Relaxed structures: CuPtBiS3

The amount of Cd in CuPtBiS3 was varied, by putting it in place of one Cu atom in cells of 48 and 24 atoms. In each cell the atoms and the lattice relaxed.

CuPtBiS3 (P212121), relaxed in r2SCAN:
{"group": "P2_12_12_1", "cell": {"a": 4.953, "b": 7.753, "c": 12.64}, "sites": [["Bi", "4a", 0.0898, 0.119, 0.1308], ["Cu", "4a", 0.0229, 0.1187, 0.439], ["Pt", "4a", 0.0048, 0.6324, 0.7496], ["S", "4a", 0.234, 0.6358, 0.9127], ["S", "4a", 0.2378, 0.3809, 0.7039], ["S", "4a", 0.2391, 0.1268, 0.9109]]}

CuPtBiS3 (P212121), relaxed in r2SCAN+SOC:
{"group": "P2_12_12_1", "cell": {"a": 4.979, "b": 7.759, "c": 12.62}, "sites": [["Bi", "4a", 0.0889, 0.1194, 0.1315], ["Cu", "4a", 0.0223, 0.1194, 0.4387], ["Pt", "4a", 0.0042, 0.6324, 0.7497], ["S", "4a", 0.2331, 0.637, 0.9127], ["S", "4a", 0.235, 0.3811, 0.7035], ["S", "4a", 0.2401, 0.125, 0.9101]]}

Cd substituting for Cu in CuPtBiS3 (P212121), 12.5% Cd, relaxed in r2SCAN:
48
Lattice="-4.9647 7.8102 -0.0206 -4.9481 -7.7997 0.0094 4.9708 -0.0295 12.7309" pbc="T T T"
Cu -5.071 -2.96 0.77
Cu -5.07 4.815 0.751
S -6.25 -4.867 1.109
S -6.28 -1.052 1.09
S -1.31 -1.088 1.087
S -6.252 2.904 1.093
Bi -4.492 -6.875 1.576
Bi -4.507 0.93 1.627
S -3.654 -2.976 2.58
S -3.67 4.838 2.576
Pt -2.47 -1.044 3.145
Pt -2.518 2.889 3.13
Pt -2.456 -4.912 3.157
Pt -7.386 -1.035 3.162
S -1.343 0.935 3.626
S -6.251 0.942 3.731
Bi -0.471 -3.03 4.67
Bi -5.418 -2.9 4.655
S -3.654 -0.974 5.202
S -3.643 2.835 5.214
S -3.537 6.642 5.246
S -3.485 -4.763 5.271
Cu -4.841 0.93 5.558
Cd 0.153 0.949 5.664
Cu -2.437 3.028 7.122
Cu -2.287 -4.873 7.228
S -1.161 -2.923 7.525
S -6.092 1.017 7.468
S -1.168 4.867 7.494
S -1.326 1.093 7.649
Bi -2.992 -1.039 8.082
Bi 2.067 -1.007 8.115
S 1.177 2.925 8.981
S -3.796 2.975 8.973
Pt -4.963 1.013 9.542
Pt 0.035 4.895 9.542
Pt 0.025 -2.882 9.569
Pt -0.041 1.01 9.607
S -1.194 -0.958 10.143
S -1.144 6.847 10.125
Bi -2.014 2.987 11.033
Bi -1.996 -4.843 11.067
S 1.173 -2.854 11.627
S 1.219 0.947 11.591
S -3.75 0.973 11.562
S 1.173 4.93 11.61
Cu 2.387 -0.96 11.949
Cu -2.594 -0.946 11.957

Cd substituting for Cu in CuPtBiS3 (P212121), 12.5% Cd, relaxed in PBEsol:
48
Lattice="-4.9008 7.7485 -0.0279 -4.8856 -7.7388 0.0152 4.9094 -0.0399 12.587" pbc="T T T"
Cu -5.013 -2.969 0.741
Cu -5.01 4.738 0.715
S -6.141 -4.868 1.1
S -6.185 -1.072 1.075
S -1.275 -1.114 1.082
S -6.147 2.839 1.071
Bi -4.344 -6.859 1.59
Bi -4.359 0.883 1.624
S -3.629 -2.98 2.543
S -3.639 4.77 2.53
Pt -2.435 -4.907 3.11
Pt -7.299 -1.055 3.124
Pt -2.437 -1.067 3.12
Pt -2.485 2.838 3.088
S -1.309 0.899 3.591
S -6.163 0.906 3.69
Bi -0.544 -3.019 4.613
Bi -5.436 -2.93 4.598
S -3.638 -1 5.146
S -3.616 2.783 5.148
S -3.458 -4.75 5.208
S -3.505 6.543 5.187
Cu -4.788 0.892 5.507
Cd 0.159 0.903 5.618
Cu -2.401 3.028 7.011
Cu -2.254 -4.808 7.126
S -1.166 -2.871 7.433
S -6.031 1.029 7.385
S -1.175 4.856 7.406
S -1.322 1.114 7.567
Bi -3.026 -0.986 7.985
Bi 1.956 -0.969 8.055
S 1.184 2.92 8.869
S -3.733 2.967 8.855
Pt -4.898 1.022 9.438
Pt 0.035 4.87 9.427
Pt 0.026 -2.841 9.455
Pt -0.031 1.019 9.503
S -1.192 -0.932 10.035
S -1.14 6.808 10.019
Bi -1.878 -4.783 10.929
Bi -1.91 2.98 10.898
S -3.674 0.988 11.431
S 1.172 -2.812 11.496
S 1.237 0.964 11.462
S 1.176 4.909 11.472
Cu -2.565 -0.92 11.839
Cu 2.359 -0.932 11.841

Cd substituting for Cu in CuPtBiS3 (P212121), 12.5% Cd, relaxed in r2SCAN+SOC:
48
Lattice="-4.9912 7.8185 -0.0199 -4.9706 -7.8055 0.0093 4.9945 -0.0302 12.7179" pbc="T T T"
Cu -5.091 -2.955 0.775
Cu -5.093 4.825 0.753
S -6.272 -4.857 1.12
S -6.315 -1.061 1.087
S -1.325 -1.1 1.088
S -6.276 2.92 1.106
Bi -4.514 -6.879 1.586
Bi -4.529 0.934 1.638
S -3.655 -2.979 2.57
S -3.671 4.838 2.56
Pt -2.486 -1.042 3.139
Pt -2.528 2.889 3.127
Pt -2.462 -4.915 3.156
Pt -7.425 -1.036 3.151
S -1.365 0.934 3.635
S -6.297 0.941 3.733
Bi -5.439 -2.903 4.642
Bi -0.466 -3.024 4.653
S -3.679 -0.961 5.181
S -3.656 2.829 5.204
S -3.556 6.661 5.226
S -3.494 -4.779 5.266
Cu -4.87 0.935 5.548
Cd 0.155 0.949 5.66
Cu -2.459 3.027 7.12
Cu -2.296 -4.874 7.225
S -1.17 -2.932 7.532
S -6.117 1.033 7.464
S -1.186 4.86 7.502
S -1.327 1.106 7.64
Bi -3.008 -1.042 8.091
Bi 2.077 -1.003 8.119
S 1.167 2.931 8.962
S -3.834 2.982 8.958
Pt -4.988 1.016 9.533
Pt 0.029 4.901 9.534
Pt 0.02 -2.882 9.564
Pt -0.039 1.013 9.592
S -1.186 -0.954 10.143
S -1.142 6.855 10.124
Bi -2.009 -4.855 11.045
Bi -2.028 2.986 11.011
S -3.765 0.96 11.542
S 1.172 -2.847 11.615
S 1.229 0.934 11.564
S 1.17 4.944 11.595
Cu -2.606 -0.953 11.94
Cu 2.4 -0.966 11.935

Cd substituting for Cu in CuPtBiS3 (P212121), 25% Cd, relaxed in r2SCAN:
24
Lattice="4.9459 -0.0088 0.0055 -0.0138 7.8658 -0.0168 0.0138 -0.0272 12.8482" pbc="T T T"
Cu 4.836 4.857 0.759
S 3.643 2.951 1.102
S 3.63 6.771 1.068
Bi 0.447 0.943 1.545
S 1.282 4.871 2.59
Pt 2.496 6.802 3.138
Pt 2.475 2.936 3.152
S 3.609 0.946 3.634
Bi 4.449 4.874 4.653
S 1.445 3.039 5.287
S 1.426 6.711 5.257
Cd 0.13 0.942 5.703
Cu 2.566 3.017 7.284
S 3.782 4.899 7.609
S 3.636 1.065 7.738
Bi 1.967 6.745 8.22
S 1.144 2.96 9.098
Pt 4.909 0.999 9.706
Pt 0.013 4.934 9.666
S 3.767 6.878 10.234
Bi 2.948 3.01 11.143
S 1.219 0.941 11.678
S 1.168 4.975 11.727
Cu 2.363 6.89 12.051

Cd substituting for Cu in CuPtBiS3 (P212121), 25% Cd, relaxed in PBEsol:
24
Lattice="4.8847 -0.0071 0.007 -0.011 7.8005 -0.0269 0.0177 -0.0438 12.705" pbc="T T T"
Cu 4.772 4.785 0.725
S 3.623 2.892 1.081
S 3.604 6.687 1.051
Bi 0.537 0.9 1.564
S 1.243 4.808 2.545
Pt 2.434 2.887 3.101
Pt 2.458 6.724 3.095
S 3.573 0.916 3.591
Bi 4.309 4.815 4.602
S 1.413 2.999 5.217
S 1.392 6.62 5.197
Cd 0.129 0.911 5.647
Cu 2.539 3.007 7.174
S 3.723 4.876 7.513
S 3.581 1.073 7.659
Bi 1.883 6.729 8.124
S 1.151 2.94 8.982
Pt 0.017 4.897 9.546
Pt 4.861 0.996 9.603
S 3.717 6.827 10.121
Bi 2.986 2.985 11.016
S 1.239 0.942 11.55
S 1.17 4.943 11.588
Cu 2.343 6.839 11.93

Cd substituting for Cu in CuPtBiS3 (P212121), 25% Cd, relaxed in r2SCAN+SOC:
24
Lattice="4.9768 -0.01 0.0053 -0.0158 7.8645 -0.0169 0.0135 -0.0275 12.8196" pbc="T T T"
Cu 4.862 4.859 0.763
S 3.676 2.951 1.101
S 3.633 6.755 1.068
Bi 0.458 0.934 1.562
S 1.31 4.863 2.567
Pt 2.495 2.926 3.134
Pt 2.505 6.797 3.131
S 3.617 0.937 3.641
Bi 4.467 4.874 4.63
S 1.427 6.716 5.238
S 1.47 3.031 5.265
Cd 0.147 0.948 5.691
Cu 2.584 3.016 7.268
S 3.797 4.896 7.601
S 3.674 1.075 7.715
Bi 1.972 6.753 8.22
S 1.132 2.965 9.065
Pt 0.006 4.94 9.644
Pt 4.939 1.002 9.686
S 3.799 6.882 10.229
Bi 2.965 3 11.105
S 1.229 0.936 11.648
S 1.162 4.981 11.7
Cu 2.366 6.886 12.024
